Relaxed structures: SnSi3

The amount of As in SnSi3 was varied, by putting it in place of one Sn atom in cells of 28 and 16 atoms. In each cell the atoms and the lattice relaxed.

As substituting for Sn in SnSi3 (R3m), 14.3% As, relaxed in r2SCAN (VASP):
{"group": "R3", "cell": {"a": 10.598, "c": 19.839}, "sites": [["As", "3a", 0, 0, 0.876], ["Si", "3a", 0, 0, 0.2568], ["Si", "3a", 0, 0, 0.3741], ["Si", "3a", 0, 0, 0.7477], ["Si", "9b", 0.0436, 0.2262, 0.9223], ["Si", "9b", 0.0459, 0.2341, 0.0407], ["Si", "9b", 0.0459, 0.2376, 0.4089], ["Si", "9b", 0.142, 0.7132, 0.7441], ["Si", "9b", 0.1433, 0.7149, 0.3763], ["Si", "9b", 0.1478, 0.7196, 0.2584], ["Sn", "9b", 0.0533, 0.2409, 0.5397], ["Sn", "9b", 0.1414, 0.7163, 0.8747]]}

As substituting for Sn in SnSi3 (R3m), 14.3% As, relaxed in PBEsol (VASP):
{"group": "R3", "cell": {"a": 10.576, "c": 19.792}, "sites": [["As", "3a", 0, 0, 0.1244], ["Si", "3a", 0, 0, 0.2518], ["Si", "3a", 0, 0, 0.6259], ["Si", "3a", 0, 0, 0.7432], ["Si", "9b", 0.0463, 0.8084, 0.9225], ["Si", "9b", 0.0481, 0.8101, 0.29], ["Si", "9b", 0.0534, 0.8151, 0.4081], ["Si", "9b", 0.1415, 0.4291, 0.2582], ["Si", "9b", 0.1451, 0.4328, 0.6258], ["Si", "9b", 0.1503, 0.4404, 0.7443], ["Sn", "9b", 0.0497, 0.8079, 0.7919], ["Sn", "9b", 0.1462, 0.4257, 0.1274]]}

As substituting for Sn in SnSi3 (R3m), 25% As, relaxed in r2SCAN (VASP):
{"group": "R3m", "cell": {"a": 7.968, "c": 19.913}, "sites": [["As", "3a", 0, 0, 0.1252], ["Si", "3a", 0, 0, 0.2582], ["Si", "3a", 0, 0, 0.6243], ["Si", "3a", 0, 0, 0.7412], ["Si", "9b", 0.002, 0.501, 0.6257], ["Si", "9b", 0.0115, 0.5058, 0.7433], ["Si", "9b", 0.167, 0.3341, 0.589], ["Sn", "9b", 0.1674, 0.3349, 0.459]]}

As substituting for Sn in SnSi3 (R3m), 25% As, relaxed in PBEsol (VASP):
{"group": "R3m", "cell": {"a": 7.958, "c": 19.819}, "sites": [["As", "3a", 0, 0, 0.8742], ["Si", "3a", 0, 0, 0.2589], ["Si", "3a", 0, 0, 0.3761], ["Si", "3a", 0, 0, 0.7427], ["Si", "9b", 0.0005, 0.5002, 0.744], ["Si", "9b", 0.1677, 0.3355, 0.708], ["Si", "9b", 0.1721, 0.3442, 0.5899], ["Sn", "9b", 0.0018, 0.5009, 0.874]]}
